Orthorhombic TlInHf2O6 from first principles

This crystal was built from TlGaZr2O6 (Amm2; itself made from PbZrO3 by substitution) by replacing Ga by Al, then replacing Al by In, then replacing Zr by Hf.

PBEsol: plane-wave DFT (VASP), gave the structure
PBE0@PBE: hybrid DFT (GPAW), at the PBEsol geometry
MACE-MPA-0: machine-learned potential, relaxed for itself

Computing times, on virtual CPUs of a shared server
Method | k-points | One run
PBEsol (VASP) | 4×6×6 | not given
r2SCAN (VASP) | 4×6×6 | not given
PBE0@PBE (GPAW) | 2×3×3 | 3 min on 4 CPUs
MACE-MPA-0 | n/a | under 1 s on 1 CPU
One run is the wall time to compute the 10-atom cell from scratch, at fixed geometry with those k-points, plus any analysis of its bands, orbitals and charges, which differs between methods.

The PBE0@PBE k-mesh misses a band edge, which was reached by a step of 0.09 eV along the PBEsol bands. Spin-orbit coupling is left out of the properties listed below, though the crystal holds Tl.

data_TlInHf2O6
_symmetry_space_group_name_H-M 'Amm2'
_symmetry_Int_Tables_number 38
_cell_length_a 7.109
_cell_length_b 6.069
_cell_length_c 9.017
_cell_angle_alpha 90
_cell_angle_beta 90
_cell_angle_gamma 90
loop_
_atom_site_label
_atom_site_fract_x
_atom_site_fract_y
_atom_site_fract_z
O1 0.2117 0.2597 0.3466
O2 0 0 0.5834
O3 0.5 0 0.5407
In1 0 0 0.8194
Hf1 0.24 0 0.4644
Tl1 0.5 0 0.9554

Hf has 4 O at 1.91 to 2.02 Å; Tl has 4 O at 2.70 Å; In has 5 O at 2.11 to 2.13 Å.

At 0 K, MACE-MPA-0 finds no imaginary vibration in a supercell of 80 atoms.

Property | Method and value
Band gap (eV) | PBEsol gives 2.61, PBE0@PBE gives 4.52
Formation energy (eV/atom) | PBEsol gives −2.372, MACE-MPA-0 gives −2.505
Volume per atom (Å³) | PBEsol gives 19.45, MACE-MPA-0 gives 20.61
Bulk modulus (GPa) | MACE-MPA-0 gives 49
Harmonic-mean electron mass (m_e) | PBEsol gives 0.718
Harmonic-mean hole mass (m_e) | PBEsol gives 1.75

In PBEsol the gap is indirect; the valence edge is mainly O p and Tl s.